Relaxed structures: In2PBr

Sheets with different numbers of (010) layers were taken from layered In2PBr, stacked as in the bulk. Indices refer to the conventional cell of the ordered crystal (Pmn21). Each sheet stands free in vacuum, and its atoms and in-plane lattice relaxed.

In2PBr (Pmn21), relaxed in PBE+D3(BJ) (Quantum ESPRESSO):
{"group": "Pmn2_1", "cell": {"a": 3.853, "b": 11.144, "c": 5.476}, "sites": [["Br", "2a", 0, 0.0767, 0.1846], ["In", "2a", 0, 0.5906, 0.1373], ["In", "2a", 0, 0.748, 0.7307], ["P", "2a", 0, 0.3798, 0.9474]]}

A sheet of In2PBr (Pmn21), 1 layer, relaxed in PBE+D3(BJ) (Quantum ESPRESSO):
8
Lattice="5.4311 0 0 0 3.8471 0 0 0 22.3678" pbc="T T F"
Br 1.017 0 6.421
In 1.252 1.924 8.394
P 5.142 0 9.834
In 3.451 1.924 10.18
In 0.735 0 12.188
P 2.426 1.924 12.534
In 3.968 0 13.974
Br 3.732 1.924 15.946

A sheet of In2PBr (Pmn21), 2 layers, relaxed in PBE+D3(BJ) (Quantum ESPRESSO):
16
Lattice="5.4587 0 0 0 3.8496 0 0 0 33.9091" pbc="T T F"
Br 1.039 0 6.659
In 1.263 1.925 8.633
P 5.17 0 10.064
In 3.476 1.925 10.403
In 0.741 0 12.418
P 2.438 1.925 12.751
In 3.982 0 14.175
Br 3.725 1.925 16.128
Br 0.996 0 17.782
In 1.253 1.925 19.734
P 5.167 0 21.158
In 3.471 1.925 21.491
In 0.747 0 23.506
P 2.441 1.925 23.845
In 3.993 0 25.277
Br 3.768 1.925 27.25
